Relaxed structures from a DFT study of interstitial Cl in InAs (F-43m)

They can include metastable forms and reference structures, such as a clean host or a free molecule. Learned potentials proposed many of the starting structures, and made any amorphous part.

A periodic cell (As27ClIn27, charge -1), relaxed in r2SCAN+rVV10:
55
Lattice="9.1235 0 -9.1235 0 9.1235 -9.1235 9.1235 9.1235 0" pbc="T T T"
As 13.693 13.68 -16.829
As 10.646 10.643 -16.725
As 16.726 16.721 -16.726
As 10.642 7.602 -13.685
As 13.683 10.545 -13.681
As 7.604 10.643 -13.685
As 10.543 13.684 -13.68
Cl 13.684 13.692 -13.682
As 16.827 13.683 -13.693
As 13.683 16.842 -13.691
In 6.084 6.1 -12.161
In 12.162 6.09 -12.158
In 9.117 9.118 -12.166
In 6.085 12.165 -12.163
In 12.143 12.149 -12.137
As 10.644 4.558 -10.643
As 7.611 7.604 -10.637
As 13.687 7.603 -10.64
As 4.563 10.642 -10.644
As 10.623 10.613 -10.627
As 16.726 10.643 -10.646
As 7.608 13.676 -10.641
As 10.646 16.72 -10.648
As 13.678 13.685 -10.539
In 6.083 3.042 -9.104
In 3.037 6.083 -9.094
In 9.124 6.081 -9.125
In 0.003 9.122 -9.124
In 6.083 9.118 -9.129
In 12.165 9.12 -9.118
In 9.124 12.154 -9.123
As 7.605 4.559 -7.605
As 4.561 7.604 -7.605
As 10.633 7.606 -7.615
As 7.621 10.614 -7.622
As 13.683 10.644 -7.608
As 10.639 13.676 -7.608
In 6.086 0.033 -6.088
In 3.041 3.042 -6.084
In 9.105 3.041 -6.08
In 0.028 6.08 -6.086
In 6.089 6.089 -6.087
In 12.161 6.097 -6.092
In 3.042 9.105 -6.08
In 9.131 9.12 -6.083
In 6.103 12.142 -6.1
As 4.562 4.564 -4.563
As 7.606 7.604 -4.563
As 10.642 10.644 -4.565
In 3.038 0.031 -3.04
In 0.021 3.043 -3.043
In 9.097 6.081 -3.039
In 6.085 9.103 -3.04
In 3.044 3.04 -0.019
In 6.09 6.08 -0.025

A periodic cell (As27ClIn27, charge +1), relaxed in r2SCAN+rVV10:
55
Lattice="9.1235 0 -9.1235 0 9.1235 -9.1235 9.1235 9.1235 0" pbc="T T T"
As 13.677 13.667 -16.67
As 16.612 16.532 -16.69
As 9.807 10.382 -15.907
In 15.152 18.15 -15.224
In 12.018 9.109 -14.97
As 7.886 10.45 -13.97
As 10.62 7.415 -13.577
As 13.654 10.655 -13.641
As 16.684 13.632 -13.639
As 13.664 16.733 -13.615
As 10.715 13.853 -13.533
In 6.378 12.125 -12.457
In 9.147 9.023 -12.114
In 15.18 9.104 -12.143
In 12.159 12.164 -12.108
In 15.182 15.176 -12.137
As 4.823 10.661 -10.915
As 7.628 13.642 -10.698
As 10.591 4.546 -10.641
As 7.539 7.608 -10.622
As 13.675 7.559 -10.631
As 10.634 10.611 -10.646
As 16.678 10.653 -10.617
As 13.625 13.734 -10.586
As 10.574 16.851 -10.518
In 6.05 15.104 -9.163
In 2.985 6.147 -9.069
In 9.128 6.158 -9.131
In 12.17 9.116 -9.123
In 6.035 9.163 -9.093
In 9.136 12.157 -9.131
In 15.155 12.168 -9.12
In 17.998 9.087 -8.988
Cl 2.559 10.351 -8.665
As 7.448 4.74 -7.682
As 10.635 7.63 -7.588
As 7.605 10.644 -7.607
As 13.69 10.617 -7.594
As 10.637 13.664 -7.593
As 4.425 7.744 -7.546
In 3.057 3.038 -6.089
In 9.101 3.622 -6.067
In 5.958 6.222 -6.09
In 12.174 6.154 -6.076
In 9.096 9.133 -6.057
In 6.081 12.117 -6.07
In 9.095 15.121 -6.046
As 4.625 4.522 -4.59
As 10.646 10.644 -4.57
As 7.58 7.612 -4.548
In 2.999 0.036 -2.992
In 3.087 5.983 -3.01
In 9.116 12.112 -3.037
In 9.117 6.21 -2.927
In 3.474 3.353 -0.43

A periodic cell (As27ClIn27, atomic moments summing to 0.6 μB), relaxed in r2SCAN+rVV10:
55
Lattice="9.1235 0 -9.1235 0 9.1235 -9.1235 9.1235 9.1235 0" pbc="T T T"
As 13.702 13.676 -16.821
As 10.651 10.638 -16.722
As 16.725 16.721 -16.727
As 10.64 7.594 -13.683
As 13.686 10.539 -13.683
As 7.612 10.644 -13.682
As 10.559 13.677 -13.669
Cl 13.688 13.699 -13.682
As 16.813 13.676 -13.704
As 13.683 16.858 -13.69
In 6.075 6.124 -12.163
In 12.161 6.088 -12.158
In 9.115 9.117 -12.165
In 12.142 12.128 -12.131
As 10.642 4.554 -10.643
As 7.611 7.597 -10.636
As 13.685 7.597 -10.641
As 4.565 10.641 -10.639
As 10.622 10.6 -10.626
As 16.722 10.64 -10.648
As 7.61 13.666 -10.642
As 10.645 16.722 -10.647
As 13.668 13.677 -10.547
In 9.125 0.012 -9.123
In 6.083 3.05 -9.106
In 3.028 6.093 -9.094
In 9.124 6.078 -9.124
In 6.081 9.117 -9.132
In 12.165 9.117 -9.116
In 9.124 12.145 -9.124
As 7.608 4.553 -7.603
As 4.562 7.596 -7.606
As 10.633 7.599 -7.615
As 7.622 10.6 -7.625
As 13.68 10.643 -7.613
As 10.637 13.665 -7.607
In 6.091 0.052 -6.091
In 3.045 3.047 -6.081
In 9.115 3.048 -6.08
In 0.026 6.092 -6.092
In 6.09 6.087 -6.088
In 12.17 6.121 -6.087
In 3.042 9.103 -6.08
In 9.132 9.117 -6.083
In 6.107 12.126 -6.111
As 4.563 4.561 -4.562
As 7.607 7.597 -4.565
As 10.634 10.646 -4.57
In 3.031 0.052 -3.037
In 6.082 3.043 -3.042
In 0.013 3.051 -3.043
In 9.099 6.092 -3.033
In 6.086 9.103 -3.038
In 3.043 3.047 -0.016
In 6.095 6.09 -0.028

A periodic cell (As27ClIn27, charge +1), relaxed in r2SCAN+rVV10:
55
Lattice="9.1235 0 -9.1235 0 9.1235 -9.1235 9.1235 9.1235 0" pbc="T T T"
As 17.016 16.579 -17.012
As 13.705 13.681 -16.68
As 10.742 10.761 -16.628
In 15.498 18.17 -15.494
In 12.15 15.209 -15.181
In 9.147 12.236 -15.138
As 13.945 16.719 -13.95
As 7.64 10.582 -13.759
As 10.66 7.556 -13.707
As 13.663 10.654 -13.66
As 16.688 13.68 -13.698
As 10.611 13.752 -13.598
In 6.063 6.091 -12.155
In 9.152 9.1 -12.199
In 6.079 12.055 -12.219
In 12.143 12.181 -12.137
Cl 11.75 16.44 -11.754
As 10.663 4.565 -10.657
As 7.632 7.574 -10.673
As 13.711 7.558 -10.66
As 10.657 10.596 -10.655
As 16.634 10.766 -10.747
As 4.585 10.617 -10.6
As 7.502 13.477 -10.61
As 13.597 13.764 -10.615
As 9.999 16.415 -10.006
In 15.139 12.24 -9.156
In 9.144 0.459 -9.143
In 12.203 3.102 -9.132
In 9.123 6.062 -9.124
In 6.1 9.039 -9.139
In 12.202 9.097 -9.148
In 9.111 12.047 -9.11
In 6.07 15.129 -9.149
In 2.954 5.971 -8.893
As 7.611 4.535 -7.614
As 4.553 7.572 -7.588
As 10.673 7.571 -7.633
As 7.579 10.553 -7.581
As 13.767 10.58 -7.646
As 10.614 13.475 -7.504
In 6.085 6.033 -6.089
In 9.138 9.034 -6.103
In 3.064 9.095 -6.059
In 12.226 12.048 -6.082
In 6.088 12.111 -6.079
In 9.157 15.124 -6.066
As 4.572 4.493 -4.575
As 7.584 7.569 -4.558
As 10.603 10.612 -4.592
In 3.511 0.35 -3.509
In 0.024 3.102 -3.077
In 3.072 6.053 -3.067
In 6.068 9.095 -3.061
In 8.894 5.965 -2.96

A periodic cell (As64ClIn64, charge +1), relaxed in r2SCAN+rVV10:
129
Lattice="-12.1647 0 12.1647 0 12.1647 12.1647 -12.1647 12.1647 0" pbc="T T T"
As -11.512 13.351 2.389
In -9.113 6.072 3.041
In -9.234 12.095 3.28
As -13.455 13.509 4.337
As -4.495 4.537 4.504
As -7.547 7.573 4.532
As -10.656 10.434 4.686
In -14.998 15.186 5.88
In -6.017 6.06 6.043
In -9.09 3.035 6.061
In -9.047 8.998 6.144
In -12.127 12.064 6.12
In -6.089 12.176 6.094
In -9.119 15.209 6.118
As -16.517 13.646 7.399
As -13.623 16.701 7.542
As -7.547 4.556 7.558
As -10.641 7.545 7.613
As -4.532 7.595 7.579
As -13.693 10.598 7.614
As -7.588 10.625 7.603
As -10.636 13.656 7.593
In -5.83 3.059 8.877
In -15.21 6.077 9.134
In -9.086 6.067 9.088
In -18.248 9.136 9.132
In -12.133 9.11 9.113
In -6.058 9.106 9.106
In -15.184 12.152 9.119
In -9.103 12.152 9.121
In -3.048 12.176 9.136
In -12.134 15.194 9.112
In -6.093 15.229 9.139
In -15.163 18.223 9.065
In -9.123 0.039 9.159
In -9.128 18.284 9.154
As -19.51 13.729 10.391
As -10.658 4.598 10.61
As -13.693 7.632 10.622
As -7.577 7.58 10.625
As -10.628 10.637 10.634
As -4.555 10.624 10.636
As -16.744 10.677 10.646
As -13.66 13.675 10.626
As -7.595 13.68 10.643
As -16.676 16.719 10.595
As -10.634 16.722 10.64
As -13.652 19.735 10.595
In -8.699 3.348 11.746
In -12.14 6.167 12.139
In -3.1 8.995 12.096
In -9.087 9.125 12.135
In -15.206 9.162 12.149
In -15.178 15.198 12.138
In -18.208 18.229 12.134
In -18.273 6.121 12.173
In -21.316 9.185 12.195
In -18.276 12.205 12.169
In -12.145 12.162 12.158
In -6.074 12.151 12.15
In -9.113 15.203 12.161
In -3.072 15.21 12.164
In -12.159 18.235 12.161
In -0.238 12.088 12.277
Cl -21.815 13.4 12.681
As -13.791 4.731 13.607
As -16.78 7.696 13.665
As -10.63 7.651 13.678
As -7.587 10.637 13.676
As -19.85 10.748 13.735
As -13.683 10.664 13.679
As -16.706 13.688 13.666
As -10.63 13.681 13.678
As -4.546 13.656 13.682
As -13.675 16.71 13.679
As -7.592 16.722 13.681
As -19.729 16.761 13.707
As -16.733 19.707 13.69
As -10.629 19.749 13.676
As -13.805 22.595 13.705
In -12.177 3.556 15.221
In -15.27 6.216 15.201
In -9.093 6.166 15.188
In -18.296 9.207 15.193
In -12.159 9.166 15.208
In -15.199 12.178 15.212
In -9.109 12.162 15.193
In -18.232 15.174 15.19
In -12.151 15.196 15.2
In -6.064 15.195 15.181
In -15.213 18.192 15.213
In -12.178 21.192 15.227
In -18.231 21.273 15.181
In -15.239 24.228 15.173
As -13.682 7.655 16.728
As -16.735 10.673 16.727
As -10.63 10.664 16.731
As -19.787 13.708 16.737
As -13.681 13.697 16.73
As -7.578 13.676 16.708
As -16.75 16.7 16.742
As -10.63 16.712 16.722
As -19.74 19.795 16.741
As -16.732 22.762 16.74
As -22.728 16.893 16.836
As -13.703 19.696 16.75
In -12.163 12.178 18.248
In -18.237 24.316 18.231
In -12.157 6.214 18.315
In -15.206 9.168 18.252
In -9.101 9.16 18.254
In -15.213 15.195 18.261
In -18.252 18.241 18.26
In -12.165 18.192 18.26
In -15.205 21.243 18.252
As -13.682 10.673 19.781
As -16.743 13.697 19.79
As -10.618 13.689 19.754
As -13.693 16.7 19.798
As -19.785 16.753 19.794
As -16.738 19.758 19.786
As -22.784 19.858 19.825
As -19.763 22.841 19.793
In -12.15 9.203 21.34
In -12.142 15.174 21.28
As -13.69 13.708 22.833
As -16.748 16.754 22.83
As -19.791 19.823 22.836
As -22.856 22.908 22.893

A periodic cell (As64ClIn64, charge +1), relaxed in r2SCAN+rVV10:
129
Lattice="-12.1647 0 12.1647 0 12.1647 12.1647 -12.1647 12.1647 0" pbc="T T T"
In -9.149 8.908 0.258
In -6.044 3.048 2.997
In -9.123 12.152 3.052
As -4.537 4.56 4.537
As -7.591 7.585 4.548
As -13.655 13.674 4.526
As -10.641 10.627 4.556
In -5.89 0.079 5.889
In -2.996 3.048 6.043
In -9.114 3.083 6.032
In -12.169 6.087 6.083
In -6.057 6.078 6.058
In -15.221 9.117 6.106
In -9.109 9.108 6.068
In -12.154 12.159 6.069
In -6.082 12.155 6.08
In -9.125 15.205 6.091
As -7.583 4.562 7.583
As -10.639 7.604 7.589
As -4.547 7.586 7.591
As -13.678 10.642 7.589
As -7.594 10.626 7.593
As -16.686 13.718 7.578
As -10.639 13.671 7.599
As -13.652 16.718 7.578
In -8.643 0.472 8.643
In -12.155 3.1 9.129
In -6.032 3.082 9.113
In -9.096 6.099 9.095
In -0.259 8.908 9.148
In -12.155 9.127 9.112
In -6.068 9.108 9.108
In -18.265 9.169 9.123
In -15.19 12.174 9.098
In -9.111 12.15 9.11
In -3.053 12.153 9.121
In -12.161 15.189 9.117
In -6.094 15.206 9.124
In -15.263 18.145 9.082
In -9.139 18.256 9.137
As -10.63 4.605 10.629
As -13.681 7.609 10.626
As -7.59 7.604 10.637
As -16.701 10.643 10.623
As -10.635 10.64 10.633
As -4.557 10.627 10.64
As -13.682 13.676 10.641
As -7.599 13.671 10.638
As -10.641 16.705 10.64
As -19.701 13.755 10.678
As -16.73 16.701 10.678
As -13.836 19.584 10.719
As -11.169 22.328 11.168
In -18.239 12.111 12.145
In -12.217 0.179 12.215
In -15.216 3.083 12.151
In -9.129 3.099 12.153
In -12.16 6.111 12.16
In -6.084 6.087 12.167
In -15.193 9.121 12.159
In -9.113 9.128 12.154
In -12.155 12.156 12.154
In -6.07 12.16 12.153
In -15.223 15.151 12.179
In -9.117 15.189 12.16
In -12.191 18.147 12.191
In -15.248 21.257 12.18
As -13.629 22.759 13.628
As -13.671 4.576 13.67
As -16.721 7.604 13.669
As -10.627 7.609 13.681
As -19.787 10.629 13.683
As -13.679 10.644 13.678
As -7.591 10.643 13.676
As -16.757 13.643 13.694
As -22.766 13.735 13.706
As -10.642 13.677 13.681
As -4.527 13.675 13.655
As -19.758 16.733 13.696
As -13.722 16.66 13.72
As -7.579 16.718 13.653
As -16.748 19.751 13.719
As -10.719 19.584 13.835
In -15.13 24.318 15.13
In -12.152 3.083 15.215
In -15.192 6.093 15.192
In -18.238 9.114 15.197
In -12.159 9.122 15.193
In -6.107 9.117 15.219
In -15.209 12.143 15.209
In -9.099 12.175 15.189
In -18.257 15.188 15.211
In -12.18 15.152 15.222
In -15.223 18.218 15.221
In -21.279 18.259 15.213
In -12.182 21.256 15.248
In -9.082 18.145 15.263
As -16.625 22.78 16.623
As -13.669 7.604 16.721
As -16.729 10.628 16.729
As -10.623 10.645 16.7
As -19.775 13.677 16.735
As -7.579 13.718 16.686
As -22.793 16.745 16.74
As -16.743 16.704 16.741
As -10.68 16.702 16.729
As -13.721 19.75 16.746
As -13.694 13.644 16.757
As -19.782 19.774 16.758
In -15.196 9.114 18.238
In -12.144 12.113 18.239
In -9.123 9.17 18.264
In -15.212 15.189 18.255
In -18.256 18.238 18.255
In -24.3 18.276 18.256
As -19.544 22.87 19.544
As -10.679 13.756 19.701
As -13.682 10.63 19.787
As -16.737 13.677 19.774
As -19.783 16.733 19.781
As -13.697 16.734 19.757
As -22.82 19.812 19.805
As -16.759 19.774 19.781
In -15.214 18.259 21.278
Cl -21.732 22.631 21.73
As -13.708 13.736 22.764
As -16.742 16.745 22.792
As -19.806 19.811 22.82
In -18.256 18.276 24.3

A periodic cell (As27ClIn27, charge +1), relaxed in r2SCAN+rVV10:
55
Lattice="9.1235 0 -9.1235 0 9.1235 -9.1235 9.1235 9.1235 0" pbc="T T T"
In 9.103 9.145 -18.173
As 10.665 10.651 -16.721
As 13.69 13.687 -16.714
As 16.684 16.705 -16.719
In 9.11 12.127 -15.214
In 12.172 15.168 -15.172
In 15.164 17.972 -15.004
As 10.659 7.578 -13.714
As 7.563 10.58 -13.718
As 13.694 10.651 -13.719
As 10.602 13.679 -13.69
As 16.741 13.686 -13.665
As 13.61 16.585 -13.488
In 9.104 9.089 -12.221
In 12.171 12.166 -12.225
In 9.131 3.085 -12.105
In 6.122 6.044 -12.091
In 9.109 15.199 -12.141
In 3.002 9.092 -12.049
As 13.751 7.544 -10.758
As 16.751 10.624 -10.659
As 10.589 10.678 -10.74
As 7.573 13.653 -10.669
As 10.711 4.613 -10.648
As 7.652 7.606 -10.616
As 4.565 10.637 -10.626
As 13.637 13.679 -10.638
As 10.585 16.695 -10.565
In 6.573 3.542 -9.496
In 12.188 9.124 -9.438
In 12.179 3.057 -9.122
In 3.048 6.095 -9.075
In 9.409 6.328 -9.12
In 6.111 9.134 -9.123
In 9.105 12.162 -9.136
In 6.078 15.181 -9.131
As 7.903 4.806 -7.617
As 4.587 7.611 -7.607
As 7.616 10.648 -7.594
As 10.63 13.658 -7.616
As 10.853 7.804 -7.5
Cl 5.798 2.491 -7.352
As 13.164 10.061 -7.216
In 6.115 6.07 -6.141
In 3.05 9.113 -6.089
In 6.107 12.183 -6.08
In 9.12 15.197 -6.098
In 9.108 9.15 -6.043
In 11.957 12.117 -5.971
As 4.582 4.48 -4.672
As 7.609 7.573 -4.577
As 10.563 10.602 -4.41
In 6.065 2.999 -3.069
In 3.096 6.025 -3.15
In 6.105 9.144 -3.108

A periodic cell (As64ClIn64, charge +1), relaxed in r2SCAN+rVV10:
129
Lattice="-12.1647 0 12.1647 0 12.1647 12.1647 -12.1647 12.1647 0" pbc="T T T"
In -9.142 9.107 0.058
In -12.184 12.148 0.06
In -5.595 3.538 2.553
In -9.103 6.089 3.088
In -12.178 9.113 3.065
In -15.208 12.187 3.095
In -9.118 12.168 3.056
As -4.337 4.779 4.507
As -7.583 7.627 4.559
As -10.643 10.642 4.562
As -13.659 13.7 4.563
Cl -6.491 2.556 4.711
In -3.055 3.035 6.041
In -6.078 6.068 6.033
In -12.16 6.08 6.082
In -15.203 9.117 6.087
In -9.123 9.127 6.083
In -3.057 9.116 6.088
In -12.158 12.159 6.086
In -12.172 18.227 6.091
As -7.606 4.516 7.549
As -10.632 7.596 7.596
As -4.573 7.575 7.591
As -13.683 10.643 7.599
As -7.59 10.643 7.592
As -16.757 13.665 7.57
As -10.645 13.696 7.594
As -13.715 16.715 7.594
In -6.097 3.021 9.112
In -15.18 6.098 9.124
In -9.09 6.067 9.086
In -12.152 9.123 9.111
In -6.071 9.118 9.107
In -15.205 12.182 9.099
In -9.124 12.161 9.092
In -3.046 12.164 9.12
In -12.17 15.215 9.11
In -15.214 18.242 9.129
In -9.126 18.241 9.123
In -12.217 3.085 9.223
In -18.196 9.057 9.23
In -21.314 12.132 9.215
In -12.179 21.278 9.155
As -13.662 7.618 10.648
As -7.587 7.588 10.617
As -10.632 10.65 10.628
As -4.555 10.635 10.637
As -13.692 13.697 10.626
As -7.594 13.696 10.596
As -16.741 16.712 10.631
As -10.656 16.733 10.641
As -10.608 4.587 10.65
As -16.697 10.668 10.658
As -19.767 13.682 10.661
As -13.701 19.756 10.664
In -15.148 3.053 12.122
In -18.235 6.137 12.121
In -9.106 9.113 12.123
In -12.168 12.173 12.126
In -6.09 12.181 12.107
In -9.114 15.193 12.111
In -12.113 6.122 12.16
In -6.089 6.069 12.157
In -15.16 9.161 12.164
In -18.246 12.159 12.175
In -21.29 15.204 12.175
In -15.219 15.199 12.155
In -12.174 18.238 12.179
In -15.219 21.284 12.18
As -7.56 10.626 13.637
As -10.665 13.723 13.642
As -4.493 13.658 13.611
As -7.639 16.795 13.607
As -13.638 4.586 13.653
As -16.7 7.64 13.658
As -10.61 7.64 13.698
As -19.767 10.645 13.697
As -13.645 10.671 13.699
As -22.806 13.684 13.698
As -16.727 13.685 13.69
As -19.766 16.725 13.69
As -13.7 16.715 13.684
As -10.658 19.736 13.726
As -16.741 19.757 13.686
As -13.721 22.8 13.729
In -9.181 12.104 15.036
In -15.009 6.269 15.132
In -12.148 3.065 15.202
In -18.219 9.14 15.199
In -12.083 9.2 15.225
In -15.196 12.174 15.202
In -18.244 15.209 15.209
In -12.181 15.207 15.211
In -15.217 18.24 15.203
In -21.278 18.253 15.205
In -18.252 21.273 15.216
As -16.712 10.655 16.728
As -19.761 13.69 16.731
As -13.684 13.688 16.738
As -22.798 16.737 16.73
As -16.727 16.727 16.734
As -10.639 16.701 16.731
As -19.768 19.767 16.741
As -13.697 19.75 16.734
As -16.75 22.804 16.741
As -13.579 7.704 16.758
As -10.59 10.698 16.787
As -8.117 13.147 17.205
In -18.239 12.172 18.245
In -21.281 15.209 18.246
In -12.209 12.158 18.282
In -15.2 15.217 18.255
In -18.238 18.252 18.256
In -21.298 21.244 18.284
In -9.368 15.175 18.444
In -18.262 24.065 18.472
As -13.705 10.615 19.787
As -16.718 13.692 19.767
As -19.765 16.735 19.767
As -13.674 16.729 19.777
As -22.84 19.748 19.791
As -16.718 19.767 19.782
As -10.786 13.62 19.946
As -19.83 22.65 19.959
In -18.22 15.235 21.275
As -13.683 13.651 22.831
As -16.706 16.744 22.81
As -19.804 19.765 22.836
As -22.843 22.776 22.877

A periodic cell (As27ClIn27, charge +1), relaxed in r2SCAN+rVV10:
55
Lattice="9.1235 0 -9.1235 0 9.1235 -9.1235 9.1235 9.1235 0" pbc="T T T"
In 9.121 9.113 -18.208
In 12.146 12.176 -18.204
In 15.183 15.196 -18.21
As 10.623 10.651 -16.71
As 13.631 13.725 -16.684
As 16.675 16.759 -16.718
In 9.123 6.175 -15.206
In 12.161 9.142 -15.202
In 15.152 12.175 -15.193
As 16.61 13.835 -13.761
As 10.636 7.647 -13.669
As 7.603 10.658 -13.69
As 13.665 10.65 -13.664
As 10.621 13.69 -13.666
As 13.565 16.864 -13.684
In 9.078 3.421 -12.182
In 12.145 6.143 -12.153
In 15.145 9.101 -12.154
In 12.165 12.195 -12.152
In 15.103 15.349 -12.208
In 9.097 9.148 -12.143
In 6.081 12.112 -12.134
In 9.082 15.126 -12.104
In 2.939 9.05 -11.941
As 16.914 10.571 -10.853
As 13.721 13.708 -10.674
As 10.669 4.661 -10.563
As 7.569 7.622 -10.643
As 13.665 7.606 -10.592
As 4.518 10.645 -10.6
As 10.64 10.658 -10.648
As 7.559 13.625 -10.575
As 10.577 16.593 -10.527
In 15.417 12.171 -9.373
In 3.059 6.044 -9.104
In 9.092 6.155 -9.072
In 6.054 9.114 -9.1
In 12.105 9.13 -9.111
In 9.116 12.107 -9.091
As 13.889 10.658 -7.875
As 7.582 4.548 -7.638
As 4.541 7.583 -7.577
As 7.551 10.642 -7.56
As 10.586 13.709 -7.61
As 10.564 7.666 -7.532
In 3.505 3.44 -6.548
In 6.052 0.069 -6.081
In 9.111 3.072 -6.085
In 6.029 6.015 -6.085
In 12.107 6.13 -6.047
In 8.833 8.968 -6.012
Cl 11.675 10.402 -5.758
As 4.55 4.547 -4.482
As 7.451 7.427 -4.467
As 10.034 10.307 -4.023

A periodic cell (As64ClIn64, charge +1), relaxed in r2SCAN+rVV10:
129
Lattice="-12.1647 0 12.1647 0 12.1647 12.1647 -12.1647 12.1647 0" pbc="T T T"
In -12.169 12.169 0.014
In -3.034 0.008 3.029
In -6.04 3.052 2.992
In -9.136 12.174 3.043
In -0.009 3.06 3.053
As -4.534 4.559 4.53
As -7.599 7.597 4.55
As -10.644 10.641 4.557
As -13.686 13.686 4.558
In -6.147 5.985 6.03
In -6.068 0.016 6.055
In -3.044 3.039 6.078
In -9.073 3.088 6.064
In -12.141 6.106 6.051
In -0.023 6.112 6.093
In -3.312 8.926 6.103
In -15.202 9.136 6.072
In -9.119 9.12 6.069
In -12.163 12.165 6.074
In -6.106 12.17 6.077
In -9.145 15.225 6.08
As -7.609 4.543 7.631
As -10.638 7.612 7.595
As -7.604 10.639 7.596
As -13.684 10.65 7.594
As -16.728 13.685 7.599
As -10.647 13.687 7.596
As -13.686 16.722 7.597
As -4.719 7.425 7.666
As -2.062 10.184 8.132
In -12.173 3.113 9.108
In -15.209 6.122 9.117
In -9.128 6.094 9.118
In -18.244 9.131 9.119
In -12.163 9.135 9.111
In -6.128 9.097 9.128
In -15.205 12.165 9.115
In -9.119 12.172 9.108
In -18.267 15.161 9.136
In -12.167 15.203 9.118
In -15.236 18.164 9.147
In -12.195 21.097 9.377
As -13.677 7.62 10.639
As -4.494 10.592 10.571
As -16.731 10.656 10.638
As -10.636 10.65 10.629
As -13.689 13.686 10.638
As -7.567 13.678 10.609
As -10.62 16.724 10.61
As -10.637 4.581 10.651
As -7.625 7.591 10.668
As -19.803 13.657 10.652
As -16.764 16.671 10.674
As -13.756 19.595 10.789
In -5.999 12.15 12.073
In -12.145 12.18 12.141
In -9.084 15.214 12.117
In -9.137 3.038 12.168
In -15.199 3.098 12.174
In -18.244 6.105 12.152
In -12.158 6.108 12.167
In -21.29 9.128 12.16
In -15.212 9.132 12.151
In -9.146 9.125 12.166
In -18.259 12.155 12.17
In -15.226 15.162 12.178
In -18.263 18.228 12.173
In -12.122 18.154 12.216
In -15.217 21.263 12.205
As -7.499 10.62 13.572
As -10.622 13.72 13.639
As -4.534 13.678 13.641
As -13.675 4.598 13.697
As -16.723 7.618 13.681
As -10.66 7.625 13.708
As -19.783 10.646 13.691
As -13.672 10.655 13.655
As -22.824 13.697 13.695
As -16.742 13.657 13.714
As -19.786 16.72 13.695
As -13.722 16.712 13.681
As -7.586 16.731 13.66
As -16.759 19.758 13.699
As -10.641 19.761 13.674
As -13.685 22.804 13.681
In -8.929 12.246 15.005
In -12.155 15.256 15.145
In -15.185 6.125 15.213
In -9.135 6.091 15.207
In -18.252 9.13 15.198
In -6.094 9.126 15.22
In -12.169 9.182 15.216
In -15.189 12.127 15.195
In -18.259 15.204 15.21
In -15.208 18.261 15.202
In -9.106 18.252 15.18
In -12.157 21.286 15.196
As -10.422 10.713 16.497
As -16.734 10.648 16.742
As -19.786 13.697 16.731
As -7.563 13.722 16.695
As -13.72 13.768 16.655
As -16.741 16.747 16.71
As -10.629 16.732 16.704
As -22.829 16.756 16.736
As -19.801 19.789 16.733
As -13.684 19.778 16.714
As -16.721 22.815 16.71
As -13.706 7.663 16.759
In -11.688 12.639 17.765
In -9.143 9.18 18.243
In -15.198 15.278 18.245
In -18.258 18.273 18.231
Cl -12.63 10.469 18.671
As -16.756 13.753 19.718
As -19.788 16.762 19.747
As -16.73 19.785 19.75
As -19.746 22.819 19.745
As -10.582 13.765 19.797
As -13.678 16.782 19.752
As -22.854 19.829 19.777
In -15.261 12.369 21.335
In -18.265 15.262 21.271
In -21.305 18.289 21.257
In -21.283 24.29 21.266
As -13.645 13.753 22.831
As -16.72 16.754 22.793
As -19.773 19.782 22.795
As -22.833 22.812 22.807

A periodic cell (As27ClIn27, charge +1), relaxed in HSE06:
55
Lattice="9.1235 0 -9.1235 0 9.1235 -9.1235 9.1235 9.1235 0" pbc="T T T"
As 17.003 16.575 -17.001
As 13.702 13.677 -16.687
As 10.736 10.758 -16.635
In 15.487 18.172 -15.484
In 9.148 12.239 -15.143
As 13.936 16.72 -13.94
As 7.644 10.585 -13.761
As 10.661 7.557 -13.703
As 13.663 10.657 -13.661
As 16.695 13.676 -13.696
As 10.62 13.753 -13.604
In 6.07 6.093 -12.158
In 9.149 9.097 -12.199
In 6.089 12.062 -12.222
In 12.141 12.179 -12.136
Cl 11.738 16.444 -11.738
As 10.662 4.568 -10.657
As 7.633 7.576 -10.671
As 13.708 7.558 -10.66
As 10.657 10.592 -10.655
As 16.641 10.761 -10.74
As 4.597 10.625 -10.608
As 7.509 13.486 -10.607
As 13.602 13.763 -10.623
As 9.995 16.39 -10.001
In 15.143 12.243 -9.156
In 6.067 15.129 -9.152
In 9.139 0.436 -9.138
In 12.201 3.096 -9.139
In 9.124 6.063 -9.125
In 6.099 9.039 -9.139
In 12.202 9.095 -9.147
In 9.111 12.043 -9.111
In 2.967 5.966 -8.891
As 7.609 4.542 -7.613
As 4.552 7.577 -7.581
As 10.671 7.574 -7.634
As 7.579 10.553 -7.58
As 13.768 10.583 -7.65
As 10.611 13.483 -7.511
In 6.083 6.035 -6.086
In 12.154 6.089 -6.066
In 9.138 9.034 -6.1
In 3.06 9.1 -6.056
In 6.088 12.114 -6.08
In 12.228 12.056 -6.092
In 9.159 15.126 -6.064
As 4.573 4.494 -4.576
As 7.578 7.574 -4.556
As 10.611 10.62 -4.602
In 3.501 0.342 -3.498
In 0.028 3.096 -3.075
In 3.073 6.051 -3.068
In 6.063 9.1 -3.057
In 8.893 5.96 -2.973
